Relaxed structures: WSi2

Films of WSi2 with (0001) faces were cut to different thicknesses. Each has the bulk's composition, and bare surfaces. The in-plane lattice was held at the bulk's, and all atoms relaxed.

The (0001) surface of WSi2 (P6422), 4.4 Å film, relaxed in PBE:
6
Lattice="4.6146 0 0 -2.3073 3.9963 0 0 0 15.2154" pbc="T T F"
Si 1.154 0.695 6.397
Si 1.154 3.302 6.397
W -1.154 1.998 6.63
W 1.154 1.998 8.585
Si 3.461 0.695 8.818
Si -1.154 3.302 8.818
